Relaxed structures: Pt3Ag

In Pt3Ag, one Ag atom in 8 was replaced by Ni or Pb. All runs used one cell of 32 atoms, in which the atoms and the lattice relaxed.

Ni substituting for Ag in Pt3Ag (Pm-3m), 1 in 8, relaxed in r2SCAN (VASP):
{"group": "Pm-3m", "cell": {"a": 7.913}, "sites": [["Ag", "1b", 0.5, 0.5, 0.5], ["Ag", "3c", 0, 0.5, 0.5], ["Ag", "3d", 0, 0, 0.5], ["Ni", "1a", 0, 0, 0], ["Pt", "12i", 0, 0.2454, 0.2454], ["Pt", "12j", 0.2493, 0.2493, 0.5]]}

Ni substituting for Ag in Pt3Ag (Pm-3m), 1 in 8, relaxed in PBEsol (VASP):
{"group": "Pm-3m", "cell": {"a": 7.848}, "sites": [["Ag", "1b", 0.5, 0.5, 0.5], ["Ag", "3c", 0, 0.5, 0.5], ["Ag", "3d", 0, 0, 0.5], ["Ni", "1a", 0, 0, 0], ["Pt", "12i", 0, 0.2457, 0.2457], ["Pt", "12j", 0.2493, 0.2493, 0.5]]}

Pb substituting for Ag in Pt3Ag (Pm-3m), 1 in 8, relaxed in r2SCAN (VASP):
{"group": "Pm-3m", "cell": {"a": 7.974}, "sites": [["Ag", "1b", 0.5, 0.5, 0.5], ["Ag", "3c", 0, 0.5, 0.5], ["Ag", "3d", 0, 0, 0.5], ["Pb", "1a", 0, 0, 0], ["Pt", "12i", 0, 0.2529, 0.2529], ["Pt", "12j", 0.2509, 0.2509, 0.5]]}

Pb substituting for Ag in Pt3Ag (Pm-3m), 1 in 8, relaxed in PBEsol (VASP):
{"group": "Pm-3m", "cell": {"a": 7.908}, "sites": [["Ag", "1b", 0.5, 0.5, 0.5], ["Ag", "3c", 0, 0.5, 0.5], ["Ag", "3d", 0, 0, 0.5], ["Pb", "1a", 0, 0, 0], ["Pt", "12i", 0, 0.2529, 0.2529], ["Pt", "12j", 0.2509, 0.2509, 0.5]]}
